Relaxed structures: Al2AsSb

In Al2AsSb, one Al atom in 14 (next to 3 As and 1 Sb) was replaced by Zn or Sn. All runs used one cell of 28 atoms, in which the atoms and the lattice relaxed.

Zn substituting for Al (next to 3 As and 1 Sb) in Al2AsSb (R3m), 1 in 14, relaxed in PBE (VASP):
{"group": "R3", "cell": {"a": 11.12, "c": 20.94}, "sites": [["Al", "3a", 0, 0, 0.7211], ["Al", "9b", 0.0462, 0.8111, 0.3885], ["Al", "9b", 0.0504, 0.8113, 0.8751], ["Al", "9b", 0.1399, 0.4276, 0.2077], ["Al", "9b", 0.1415, 0.4263, 0.7224], ["As", "3a", 0, 0, 0.8397], ["As", "9b", 0.0458, 0.8075, 0.5068], ["As", "9b", 0.1425, 0.428, 0.8399], ["Sb", "3a", 0, 0, 0.3358], ["Sb", "9b", 0.048, 0.8103, 0.0045], ["Sb", "9b", 0.1437, 0.4276, 0.3369], ["Zn", "3a", 0, 0, 0.2081]]}

Sn substituting for Al (next to 3 As and 1 Sb) in Al2AsSb (R3m), 1 in 14, relaxed in PBE (VASP):
{"group": "R3", "cell": {"a": 11.317, "c": 20.782}, "sites": [["Al", "3a", 0, 0, 0.1376], ["Al", "9b", 0.0411, 0.2318, 0.3157], ["Al", "9b", 0.0492, 0.2422, 0.8048], ["Al", "9b", 0.1398, 0.7147, 0.1369], ["Al", "9b", 0.144, 0.7095, 0.6472], ["As", "3a", 0, 0, 0.0175], ["As", "9b", 0.0535, 0.2609, 0.6857], ["As", "9b", 0.139, 0.7095, 0.0172], ["Sb", "3a", 0, 0, 0.5115], ["Sb", "9b", 0.0488, 0.2373, 0.1862], ["Sb", "9b", 0.1445, 0.7147, 0.5172], ["Sn", "3a", 0, 0, 0.6507]]}
